ZrWS4 (Pc)

ZrWS4 was modelled from ZrWSe4 (Pc; itself made from ZrO2 by substitution) by replacing Se by S.

Method
Structure relaxed by r2SCAN in the program VASP. Relaxed separately: PBE (VASP) and the machine-learned potential PET-MAD-S 1.6.

Computing times, on virtual CPUs of a shared server
Method | k-points | One run
r2SCAN (VASP) | 5×5×5 | not given
r2SCAN (GPAW) | 5×5×5 | 3.1 min on 8 CPUs
PBE (VASP) | 5×5×5 | not given
PET-MAD-S 1.6 | n/a | under 1 s on 1 CPU
One run is the wall time to compute the 12-atom cell from scratch, at fixed geometry with those k-points, plus any analysis of its bands, orbitals and charges, which differs between methods.

The density of states is a broadened average over interpolated bands, and can be 20% or more from the value at the Fermi level itself. The formation energy's elemental references include the S8 molecule.

Structure
Monoclinic, Pc (No. 7), with a = 6.095 Å, b = 6.070 Å, c = 6.381 Å, β = 100.9°
S 2a (0.085, 0.067, 0.368), 2a (0.552, 0.002, 0.013), 2a (0.425, 0.510, 0.475), 2a (0.947, 0.587, 0.151)
Zr 2a (0.708, 0.314, 0.286)
W 2a (0.282, 0.189, 0.706)

Stability
At 0 K, PET-MAD-S 1.6 finds no imaginary vibration at the zone centre.

Properties
Property | Method and value
Formation energy (eV/atom) | r2SCAN gives −0.974, PBE gives −0.805, PET-MAD-S 1.6 gives −1.010
Volume per atom (Å³) | r2SCAN gives 19.32, PBE gives 19.43, PET-MAD-S 1.6 gives 19.11
Bulk modulus (GPa) | PET-MAD-S 1.6 gives 108
Density of states within 0.4 eV of E_F (states/eV per atom) | r2SCAN gives 0.38, PBE gives 0.44

It has no band gap in r2SCAN, and the states at the Fermi level are mainly W d. The tight-binding model GFN1-xTB disagrees on the density of states within 0.4 eV of E_F, giving 0.82 states/eV per atom.